Tetragonal ZnLaPt from first principles

This crystal was built from MgLaPt (P4/nmm) by replacing Mg by Zn.

Structure relaxed by r2SCAN in our DFT code. Relaxed separately: PBEsol (our DFT code).

Computing times, on virtual CPUs of a shared Intel Xeon server
Method | k-points | One run
r2SCAN (our DFT code) | 9×9×5 | 98 s on 1 CPU
PBEsol (our DFT code) | 9×9×5 | 46 s on 1 CPU
MS-PBEl (VASP) | 9×9×5 | not given
r2SCAN+SOC (our DFT code) | 9×9×5 | 2.8 min on 4 CPUs
HSE06 (our DFT code) | 7×7×4 | 2.1 min on 4 CPUs
HSEsol+SOC (our DFT code) | 7×7×4 | 4 min on 12 CPUs
One run is the wall time to compute the 6-atom cell from scratch, at fixed geometry with those k-points, plus any analysis of its bands, orbitals and charges, which differs between methods.

The plasma energy is the unscreened one, from the bands' slopes on the Fermi surface, which was sampled on a fine grid of its own, and not on the k-mesh. It is not the plasmon's energy, which is shifted by transitions between bands. Among metals that have been measured, Drude fits to optical data mostly come within 10% of such values for simple and noble metals. They are up to about 40% lower for transition metals and their compounds, and lower still for strongly correlated ones. The mean over directions is a root mean square, and can be far from the value in any one direction: here the values in the basal plane and along c differ by a factor of up to 2.0. Spin-orbit coupling can matter with Pt: in tests on metals with 5d elements, it lowered the plasma energy by 5% typically and 17% at most. The resistivity is only the part that phonons cause in a perfect, ordered crystal, by the Boltzmann equation with harmonic phonons and no thermal expansion. In tests, half of 74 compounds measured 1.1 to 2 times r2SCAN's value, or 1.2 to 2.1 times PBEsol's, in part from their defects. A quarter measured more, carbides often several times as much, and a few about a third less than was computed. Spin-orbit coupling is left out, and can matter with Pt: in tests with Ta, W, Re, Ir and Pt, leaving it out put the resistivity 4 to 36% low. The mean over directions is the inverse of the mean conductivity, and is near a polycrystal's value.

Tetragonal, P4/nmm (No. 129, origin choice 1), with a = 4.220 Å, c = 7.385 Å
Zn 2a (0, 0, 0)
La 2c (1/2, 0, 0.329)
Pt 2c (0, 1/2, 0.233)

Method | Formation energy (eV/atom) | Volume per atom (Å³) | Resistivity from phonons at 300 K (mean over directions), in μΩ cm | Drude plasma energy (mean over directions), in eV
r2SCAN | −0.911 | 21.92 | 34.2 | 4.50
PBEsol | −0.798 | 21.21 | 28.9 | 4.53

It has no band gap in r2SCAN. It has none in HSE06 or HSEsol+SOC either.

At 0 K, r2SCAN finds no imaginary vibration in a supercell of 108 atoms.